Crystal record: ZrMn6Ge6 (P6/mmm)

The starting structure is Materials Project mp-22084.

VASP relaxed the atoms and the lattice in PBE, with PBE PAW potentials (Mn_pv, Ge_d, Zr_sv), a 520 eV cutoff, Gaussian smearing of 0.1 eV and 6×6×3 k-points along the computed cell's own vectors. The spins are collinear and spin–orbit coupling is left out, so no moment has an orbital part. An atom's moment is the part within a sphere round it, so the atoms' moments needn't add up to the cell's. In a test, such moments on V to Ni lay typically 0.2 to 0.4 μB from measured ordered moments. In a test, a search of spin orders like the one below ended with antiparallel spins for three in four known antiferromagnets, and with parallel ones for seven in eight ferromagnets.

Computing times, on virtual CPUs of a shared server
Method | k-points | Work | Runs | Total CPU time
PBE (VASP) | 6×6×3 | 1 cell of 13 atoms, relaxed | 5 | 3.3 h
A total includes any relaxation, mostly from another method's geometry, and further runs for band edges, spin states, other properties or references, whose cells and meshes can differ.

The PBE formation energy is against the pure elements, each relaxed by the same method, and has no fitted corrections. In a test on known compounds, such values lay typically 0.05 eV per atom from measured enthalpies, and over 0.18 in one case of ten. It doesn't show whether the crystal is stable against other compounds.

Net spin moment of the 13-atom cell: PBE gives 12.11 μB
Formation energy: PBE gives −0.301 eV/atom
Volume: PBE gives 14.22 Å³ per atom

In PBE the state given has parallel spins, and no gap or one of under 0.1 eV. Its spins started with sizes of 4 μB on Mn. The crystal was first relaxed from a start with parallel spins, and two other patterns of signs were then tried at that geometry. The first state is the one given. The nearest other had antiparallel spins that cancel, and lay 26 meV per atom of Mn above it. An order that wasn't tried may lie lower. The relaxation kept the symmetry of the atoms and their starting spins. Any distortions of under 0.02 Å were then averaged out.

The crystal is hexagonal, P6/mmm (No. 191), with a = 5.122 Å, c = 8.136 Å. These and the sites are of the conventional cell, and the computed one has 13 atoms.

Element | Site | Position | Spin moment in PBE (μB)
Mn | 6i | 0, 1/2, 0.2506 | 2.14
Ge | 2e | 0, 0, 0.1611 | −0.09
Ge | 2d | 1/3, 2/3, 1/2 | −0.08
Ge | 2c | 1/3, 2/3, 0 | −0.10
Zr | 1b | 0, 0, 1/2 | −0.19

The measured lattice constant a is 5.142 Å at 300 K (Mazet, 2000; one of 2 reports), while PBE gives 5.122 Å. The measured lattice constant c is 8.104 Å at 300 K (Mazet, 2000; one of 2 reports), while PBE gives 8.136 Å. The measured ordered moment of Mn is 2.15 μB at 2 K (Mazet, 2000; it includes the orbital moment), while PBE gives 2.14 μB.